In2Al3As3Sb2 (Imm2)

The starting structure is that of AlAs (F-43m), with 2/5 of the Al replaced by In and 2/5 of the As replaced by Sb in one ordered arrangement.

Our DFT code relaxed the cell in r2SCAN, with our DFT code's soft PAW datasets, plane waves to 500 eV, Gaussian smearing of 0.1 eV. That geometry also served for the hybrid HSE06 (our DFT code).

Computing times, on virtual CPUs of a shared AMD EPYC server
Method | k-points | One run
r2SCAN (our DFT code) | 7×7×7 | 3.6 min on 1 CPU
mBEEF (VASP) | 7×7×7 | not given
r2SCAN+SOC (our DFT code) | 7×7×7 | 2 min on 4 CPUs
HSE06 (our DFT code) | 4×4×4 | 1.7 min on 2 CPUs
DD-r2SCANH+SOC (our DFT code) | 4×4×4 | 3.5 min on 12 CPUs
One run is the wall time to compute the 10-atom cell from scratch, at fixed geometry with those k-points, plus any analysis of its bands, orbitals and charges, which differs between methods. One run of DD-r2SCANH+SOC (our DFT code) leaves out the run for its permittivity.

Spin-orbit coupling is left out of the properties listed below, though the crystal holds Sb. For the thermal conductivity, force constants were fitted to randomly displaced supercells, with k-meshes of their own, for the phonons' Boltzmann equation with three-phonon, four-phonon and isotope scattering. The crystal is perfect, ordered and at its 0 K volume, and conduction and scattering by electrons are left out. With r2SCAN or PBEsol, half of about 90 measured crystals came within a fifth and nine in ten within a factor of 2, not counting the softest and most anharmonic, for which no value is given. A random alloy can conduct several times less than an ordered one, and tens of times less if its masses differ widely. A learned potential lacks long-range dipole forces, and is typically 10 to 25% from DFT.

Property | Method and value
Band gap (eV) | r2SCAN gives 0.78, HSE06 gives 1.04
Formation energy (eV/atom) | r2SCAN gives −0.385
Volume per atom (Å³) | r2SCAN gives 27.49
Mean lattice thermal conductivity at 300 K (W/(m K)) | r2SCAN gives 12.4

In r2SCAN the gap is direct; the valence edge is mainly Sb p and As p; the conduction edge is mainly As s, Al s and In s. PBEsol+SOC in our DFT code disagrees on the band gap, giving 0.13 eV. PBEsol in the program VASP disagrees on the band gap, giving 0.32 eV.

At 0 K, r2SCAN finds no imaginary vibration at the zone centre.

The crystal is orthorhombic (Imm2). Its primitive cell in extended XYZ format, in Å:
10
Lattice="0 -4.2646 0 -4.2656 0 0 2.1328 -2.1323 -15.1116" pbc="T T T"
Al -2.133 -2.132 -3.095
Al 0 -4.265 -6.235
Al -2.133 -2.132 -8.91
As -2.133 -4.265 -1.773
As -2.133 -4.265 -7.579
As 0 -2.132 -10.215
In 0 -4.265 -0.202
In 0 -4.265 -11.781
Sb 0 -2.132 -4.664
Sb -2.133 -4.265 -13.547